Relaxed structures: SrSi2

Films of SrSi2 with (110) faces were cut to different thicknesses. Each has the bulk's composition, and bare surfaces. The in-plane lattice was held at the bulk's, and all atoms relaxed.

The (110) surface of SrSi2 (I41/amd), 4.7 Å film, relaxed in r2SCAN (VASP):
9
Lattice="7.5911 -0.0156 0 -2.5932 5.7293 0 0 0 16.1068" pbc="T T F"
Sr 0 0 6.362
Si 5.276 2.32 6.714
Si -0.278 3.393 6.714
Sr 3.796 -0.008 8.053
Si 1.409 2.364 8.053
Si 3.588 3.35 8.053
Si 1.069 0.416 9.393
Si 3.928 5.297 9.393
Sr -1.297 2.865 9.745

The (110) surface of SrSi2 (I41/amd), 7.8 Å film, relaxed in r2SCAN (VASP):
15
Lattice="7.5911 -0.0156 0 -2.5932 5.7293 0 0 0 19.2136" pbc="T T F"
Sr 0 0 6.411
Si 5.246 2.381 6.587
Si -0.248 3.332 6.587
Sr 3.796 -0.008 7.995
Si 1.44 2.366 8.011
Si 3.558 3.348 8.011
Si 1.068 0.483 9.607
Sr -1.297 2.865 9.607
Si 3.93 5.23 9.607
Si 4.863 0.464 11.202
Sr 2.499 2.857 11.218
Si 0.134 5.25 11.202
Si 5.251 2.37 12.627
Si -0.253 3.344 12.627
Sr 0 0 12.803

The (110) surface of SrSi2 (I41/amd), 7.8 Å film, relaxed in PBEsol (GPAW):
15
Lattice="7.5459 0.0023 0 -2.5644 5.6656 0 0 0 19.2136" pbc="T T F"
Sr 0 0 6.457
Si 5.234 2.322 6.626
Si -0.253 3.346 6.626
Sr 3.773 0.001 8.042
Si 1.433 2.341 8.004
Si 3.548 3.327 8.004
Si 1.067 0.483 9.607
Sr -1.282 2.833 9.607
Si 3.914 5.185 9.607
Si 4.841 0.47 11.209
Sr 2.491 2.834 11.172
Si 0.14 5.197 11.209
Si 5.199 2.4 12.588
Si -0.217 3.267 12.588
Sr 0 0 12.756

The (110) surface of SrSi2 (I41/amd), 10.9 Å film, relaxed in r2SCAN (VASP):
21
Lattice="7.5911 -0.0156 0 -2.5932 5.7293 0 0 0 22.3204" pbc="T T F"
Sr 0 0 6.402
Si 5.266 2.34 6.576
Si -0.268 3.374 6.576
Si 1.423 2.395 7.95
Si 3.575 3.319 7.95
Sr 3.796 -0.008 8.011
Si 1.06 0.475 9.53
Si 3.938 5.239 9.53
Sr -1.297 2.865 9.64
Si 4.845 0.467 11.16
Sr 2.499 2.857 11.16
Si 0.152 5.246 11.16
Sr 0 0 12.68
Si 5.238 2.366 12.79
Si -0.24 3.348 12.79
Sr 3.796 -0.008 14.31
Si 1.442 2.354 14.371
Si 3.556 3.36 14.371
Si 1.061 0.437 15.745
Si 3.936 5.277 15.745
Sr -1.297 2.865 15.918

The (110) surface of SrSi2 (I41/amd), 10.9 Å film, relaxed in PBEsol (GPAW):
21
Lattice="7.5459 0.0023 0 -2.5644 5.6656 0 0 0 22.3204" pbc="T T F"
Sr 0 0 6.471
Si 5.249 2.291 6.62
Si -0.268 3.377 6.62
Si 1.409 2.384 7.991
Si 3.572 3.284 7.991
Sr 3.773 0.001 8.057
Si 1.063 0.478 9.55
Si 3.919 5.19 9.55
Sr -1.282 2.833 9.661
Si 4.827 0.478 11.16
Sr 2.491 2.834 11.16
Si 0.154 5.19 11.16
Sr 0 0 12.659
Si 5.203 2.352 12.771
Si -0.222 3.316 12.771
Sr 3.773 0.001 14.263
Si 1.439 2.318 14.329
Si 3.543 3.35 14.329
Si 1.079 0.403 15.7
Si 3.903 5.265 15.7
Sr -1.282 2.833 15.849

The (110) surface of SrSi2 (I41/amd), 14.0 Å film, relaxed in r2SCAN (VASP):
27
Lattice="7.5911 -0.0156 0 -2.5932 5.7293 0 0 0 25.4272" pbc="T T F"
Sr 0 0 6.368
Si 5.266 2.337 6.555
Si -0.268 3.376 6.555
Si 1.42 2.395 7.938
Si 3.578 3.319 7.938
Sr 3.796 -0.008 7.965
Si 1.065 0.478 9.5
Si 3.933 5.236 9.5
Sr -1.297 2.865 9.616
Si 4.854 0.463 11.106
Si 0.144 5.251 11.106
Sr 2.499 2.857 11.155
Sr 0 0 12.714
Si 5.239 2.371 12.714
Si -0.241 3.343 12.714
Sr 3.796 -0.008 14.272
Si 1.447 2.372 14.322
Si 3.551 3.341 14.322
Sr -1.297 2.865 15.811
Si 1.062 0.485 15.927
Si 3.936 5.229 15.927
Si 4.855 0.498 17.489
Sr 2.499 2.857 17.462
Si 0.143 5.216 17.489
Si 5.231 2.414 18.872
Si -0.234 3.299 18.872
Sr 0 0 19.059

The (110) surface of SrSi2 (I41/amd), 14.0 Å film, relaxed in PBEsol (GPAW):
27
Lattice="7.5459 0.0023 0 -2.5644 5.6656 0 0 0 25.4272" pbc="T T F"
Sr 0 0 6.464
Si 5.251 2.29 6.621
Si -0.269 3.378 6.621
Sr 3.773 0.001 8.035
Si 1.409 2.381 7.997
Si 3.573 3.287 7.997
Si 1.066 0.481 9.543
Si 3.916 5.187 9.543
Sr -1.282 2.833 9.656
Si 4.834 0.473 11.131
Si 0.148 5.195 11.131
Sr 2.491 2.834 11.17
Sr 0 0 12.714
Si 5.204 2.355 12.714
Si -0.222 3.313 12.714
Sr 3.773 0.001 14.257
Si 1.436 2.349 14.297
Si 3.546 3.319 14.297
Sr -1.282 2.833 15.772
Si 1.065 0.483 15.884
Si 3.917 5.185 15.884
Si 4.827 0.515 17.43
Sr 2.491 2.834 17.392
Si 0.154 5.152 17.43
Si 5.186 2.434 18.806
Si -0.204 3.234 18.806
Sr 0 0 18.964
